Relaxed structures: Ti5MoCu2

Films of Ti5MoCu2 with (100) faces were cut to different thicknesses. Each has the bulk's composition, and bare surfaces. Indices refer to the conventional cell of the ordered crystal (I4/mmm). On the tetragonal axes of the simpler crystal in which Ti and Mo aren't told apart, (100) is of the type {110}. The in-plane lattice was held at the bulk's, and all atoms relaxed.

The (100) surface of Ti5MoCu2 (I4/mmm), 4.4 Å film, relaxed in r2SCAN:
16
Lattice="4.4604 0 0 0 12.291 0 0 0 15.2226" pbc="T T F"
Ti 0 4.625 6.439
Ti 0 7.666 6.439
Ti 0 1.479 6.468
Ti 0 10.812 6.468
Ti 2.23 6.145 6.561
Mo 2.23 0 6.838
Cu 2.23 3.107 6.775
Cu 2.23 9.184 6.775
Cu 0 3.039 8.447
Mo 0 6.145 8.385
Cu 0 9.252 8.447
Ti 0 0 8.662
Ti 2.23 1.521 8.784
Ti 2.23 4.666 8.755
Ti 2.23 7.625 8.755
Ti 2.23 10.77 8.784

The (100) surface of Ti5MoCu2 (I4/mmm), 4.4 Å film, relaxed in PBEsol:
16
Lattice="4.4452 0 0 0 12.0479 0 0 0 15.2226" pbc="T T F"
Ti 0 4.529 6.432
Ti 0 7.519 6.432
Ti 0 1.452 6.487
Ti 0 10.596 6.487
Ti 2.223 6.024 6.573
Mo 2.223 0 6.838
Cu 2.223 3.03 6.759
Cu 2.223 9.018 6.759
Mo 0 6.024 8.385
Cu 0 2.994 8.464
Cu 0 9.054 8.464
Ti 0 0 8.65
Ti 2.223 4.572 8.736
Ti 2.223 7.476 8.736
Ti 2.223 1.495 8.791
Ti 2.223 10.553 8.791

The (100) surface of Ti5MoCu2 (I4/mmm), 6.7 Å film, relaxed in r2SCAN:
24
Lattice="4.4604 0 0 0 12.291 0 0 0 17.4451" pbc="T T F"
Ti 0 1.465 6.444
Ti 2.23 6.145 6.401
Ti 0 10.826 6.444
Mo 2.23 0 6.608
Cu 2.23 3.072 6.662
Ti 0 4.561 6.683
Ti 0 7.73 6.683
Cu 2.23 9.219 6.662
Ti 0 0 8.723
Ti 2.23 1.504 8.723
Cu 0 2.92 8.723
Ti 2.23 4.611 8.723
Mo 0 6.145 8.723
Ti 2.23 7.68 8.723
Cu 0 9.371 8.723
Ti 2.23 10.787 8.723
Mo 2.23 0 10.837
Cu 2.23 3.072 10.783
Ti 0 4.561 10.762
Ti 0 7.73 10.762
Cu 2.23 9.219 10.783
Ti 0 1.465 11.001
Ti 2.23 6.145 11.044
Ti 0 10.826 11.001

The (100) surface of Ti5MoCu2 (I4/mmm), 6.7 Å film, relaxed in PBEsol:
24
Lattice="4.4452 0 0 0 12.0479 0 0 0 17.4451" pbc="T T F"
Ti 2.223 6.024 6.449
Ti 0 1.443 6.465
Ti 0 10.605 6.465
Mo 2.223 0 6.624
Ti 0 4.495 6.65
Ti 0 7.553 6.65
Cu 2.223 3.013 6.653
Cu 2.223 9.034 6.653
Ti 0 0 8.723
Ti 2.223 1.479 8.723
Cu 0 2.901 8.723
Ti 2.223 4.517 8.723
Mo 0 6.024 8.723
Ti 2.223 7.531 8.723
Cu 0 9.147 8.723
Ti 2.223 10.569 8.723
Mo 2.223 0 10.821
Cu 2.223 3.013 10.793
Ti 0 4.495 10.796
Ti 0 7.553 10.796
Cu 2.223 9.034 10.793
Ti 0 1.443 10.981
Ti 2.223 6.024 10.996
Ti 0 10.605 10.981

The (100) surface of Ti5MoCu2 (I4/mmm), 8.9 Å film, relaxed in r2SCAN:
32
Lattice="4.4604 0 0 0 12.291 0 0 0 19.6677" pbc="T T F"
Ti 0 1.491 6.432
Ti 2.23 6.145 6.386
Ti 0 10.8 6.432
Ti 0 4.612 6.573
Ti 0 7.679 6.573
Cu 2.23 3.061 6.689
Cu 2.23 9.23 6.689
Mo 2.23 0 6.772
Ti 0 0 8.647
Cu 0 2.984 8.562
Cu 0 9.307 8.562
Ti 2.23 4.623 8.693
Mo 0 6.145 8.658
Ti 2.23 7.668 8.693
Ti 2.23 1.577 8.827
Ti 2.23 10.714 8.827
Ti 0 4.569 10.841
Ti 0 7.722 10.841
Mo 2.23 0 11.009
Ti 0 1.523 10.974
Ti 2.23 6.145 11.021
Ti 0 10.768 10.974
Cu 2.23 3.161 11.105
Cu 2.23 9.13 11.105
Mo 0 6.145 12.896
Cu 0 3.085 12.978
Cu 0 9.206 12.978
Ti 2.23 1.534 13.095
Ti 2.23 10.757 13.095
Ti 2.23 4.654 13.236
Ti 2.23 7.637 13.236
Ti 0 0 13.281

The (100) surface of Ti5MoCu2 (I4/mmm), 8.9 Å film, relaxed in PBEsol:
32
Lattice="4.4452 0 0 0 12.0479 0 0 0 19.6677" pbc="T T F"
Ti 2.223 6.024 6.416
Ti 0 1.453 6.467
Ti 0 10.595 6.467
Ti 0 4.53 6.567
Ti 0 7.518 6.567
Cu 2.223 3.002 6.685
Cu 2.223 9.046 6.685
Mo 2.223 0 6.755
Cu 0 2.947 8.596
Cu 0 9.101 8.596
Ti 0 0 8.671
Ti 2.223 4.532 8.707
Mo 0 6.024 8.657
Ti 2.223 7.516 8.707
Ti 2.223 1.53 8.819
Ti 2.223 10.518 8.819
Ti 0 4.494 10.849
Ti 0 7.554 10.849
Mo 2.223 0 11.01
Ti 0 1.492 10.961
Ti 2.223 6.024 10.997
Ti 0 10.556 10.961
Cu 2.223 3.077 11.072
Cu 2.223 8.971 11.072
Mo 0 6.024 12.912
Cu 0 3.022 12.983
Cu 0 9.026 12.983
Ti 2.223 1.494 13.101
Ti 2.223 10.554 13.101
Ti 2.223 4.571 13.2
Ti 2.223 7.477 13.2
Ti 0 0 13.251

The (100) surface of Ti5MoCu2 (I4/mmm), 11.1 Å film, relaxed in r2SCAN:
40
Lattice="4.4604 0 0 0 12.291 0 0 0 21.8903" pbc="T T F"
Ti 0 1.505 6.434
Ti 2.23 6.145 6.383
Ti 0 10.786 6.434
Ti 0 4.614 6.61
Ti 0 7.677 6.61
Mo 2.23 0 6.711
Cu 2.23 3.071 6.668
Cu 2.23 9.22 6.668
Ti 0 0 8.641
Cu 0 2.997 8.632
Cu 0 9.294 8.632
Ti 2.23 4.618 8.694
Mo 0 6.145 8.707
Ti 2.23 7.673 8.694
Ti 2.23 1.55 8.766
Ti 2.23 10.741 8.766
Mo 2.23 0 10.945
Ti 0 1.547 10.945
Cu 2.23 3.119 10.945
Ti 0 4.594 10.945
Ti 2.23 6.145 10.945
Ti 0 7.697 10.945
Cu 2.23 9.172 10.945
Ti 0 10.744 10.945
Ti 2.23 1.55 13.125
Ti 2.23 10.741 13.125
Ti 0 0 13.25
Ti 2.23 4.618 13.196
Mo 0 6.145 13.183
Ti 2.23 7.673 13.196
Cu 0 2.997 13.258
Cu 0 9.294 13.258
Mo 2.23 0 15.18
Cu 2.23 3.071 15.223
Cu 2.23 9.22 15.223
Ti 0 4.614 15.28
Ti 0 7.677 15.28
Ti 0 1.505 15.456
Ti 2.23 6.145 15.507
Ti 0 10.786 15.456

The (100) surface of Ti5MoCu2 (I4/mmm), 11.1 Å film, relaxed in PBEsol:
40
Lattice="4.4452 0 0 0 12.0479 0 0 0 21.8903" pbc="T T F"
Ti 2.223 6.024 6.435
Ti 0 1.472 6.462
Ti 0 10.576 6.462
Ti 0 4.534 6.598
Ti 0 7.513 6.598
Mo 2.223 0 6.723
Cu 2.223 3.011 6.671
Cu 2.223 9.036 6.671
Cu 0 2.955 8.648
Cu 0 9.093 8.648
Ti 0 0 8.659
Ti 2.223 4.532 8.711
Mo 0 6.024 8.707
Ti 2.223 7.516 8.711
Ti 2.223 1.513 8.771
Ti 2.223 10.535 8.771
Mo 2.223 0 10.945
Ti 0 1.512 10.945
Cu 2.223 3.052 10.945
Ti 0 4.512 10.945
Ti 2.223 6.024 10.945
Ti 0 7.536 10.945
Cu 2.223 8.995 10.945
Ti 0 10.536 10.945
Ti 2.223 1.513 13.119
Ti 2.223 10.535 13.119
Ti 0 0 13.231
Cu 0 2.955 13.242
Ti 2.223 4.532 13.179
Mo 0 6.024 13.183
Ti 2.223 7.516 13.179
Cu 0 9.093 13.242
Mo 2.223 0 15.168
Cu 2.223 3.011 15.219
Cu 2.223 9.036 15.219
Ti 0 4.534 15.292
Ti 0 7.513 15.292
Ti 0 1.472 15.428
Ti 0 10.576 15.428
Ti 2.223 6.024 15.455
